Relaxed structures: Zn5S4Se

In Zn5S4Se at 6 GPa, every Zn atom was replaced by Cd or Hg. Each began in the structure of Zn5S4Se, and the atoms and the lattice relaxed at 6 GPa within its symmetry.

Cd5S4Se (R3m), at 6 GPa, relaxed in PBEsol (VASP):
{"group": "R3m", "cell": {"a": 4.046, "c": 49.591}, "sites": [["Cd", "3a", 0, 0, 0.2666], ["Cd", "3a", 0, 0, 0.4693], ["Cd", "3a", 0, 0, 0.7309], ["Cd", "3a", 0, 0, 0.8678], ["Cd", "3a", 0, 0, 0.9988], ["S", "3a", 0, 0, 0.0484], ["S", "3a", 0, 0, 0.3163], ["S", "3a", 0, 0, 0.5187], ["S", "3a", 0, 0, 0.9174], ["Se", "3a", 0, 0, 0.7825]]}

Hg5S4Se (R3m), at 6 GPa, relaxed in PBEsol (VASP):
{"group": "R3m", "cell": {"a": 4.078, "c": 50.157}, "sites": [["Hg", "3a", 0, 0, 0.2666], ["Hg", "3a", 0, 0, 0.4695], ["Hg", "3a", 0, 0, 0.7309], ["Hg", "3a", 0, 0, 0.8679], ["Hg", "3a", 0, 0, 0.9988], ["S", "3a", 0, 0, 0.0484], ["S", "3a", 0, 0, 0.3163], ["S", "3a", 0, 0, 0.5186], ["S", "3a", 0, 0, 0.9174], ["Se", "3a", 0, 0, 0.7823]]}
